Relaxed structures: WMoS4

In a sheet of WMoS4, every Mo atom was replaced by V, Zr, Sn or Re. Each began in the structure of WMoS4, and the atoms and the in-plane lattice relaxed within its symmetry.

A sheet of WVS4, relaxed in PBE (VASP):
6
Lattice="0 -5.534 0 3.188 0 0 0 0 16.0878" pbc="T T F"
S 0 -3.657 6.518
S 1.594 -0.957 6.537
W 1.594 -4.629 8.044
V 0 -1.821 8.044
S 0 -3.657 9.569
S 1.594 -0.957 9.551

A sheet of WZrS4, relaxed in PBE (VASP):
6
Lattice="0 -5.9336 0 3.3388 0 0 0 0 16.1785" pbc="T T F"
S 1.669 -0.893 6.486
S 0 -4.062 6.559
W 1.669 -4.975 8.089
Zr 0 -1.924 8.089
S 0 -4.062 9.619
S 1.669 -0.893 9.693

A sheet of WVS4, held on the lattice of WMoS4, relaxed in PBE (VASP):
6
Lattice="0 -5.5193 0 3.1863 0 0 0 0 16.1392" pbc="T T F"
S 0 -3.647 6.543
S 1.593 -0.955 6.56
W 1.593 -4.618 8.07
V 0 -1.813 8.07
S 0 -3.647 9.596
S 1.593 -0.955 9.58
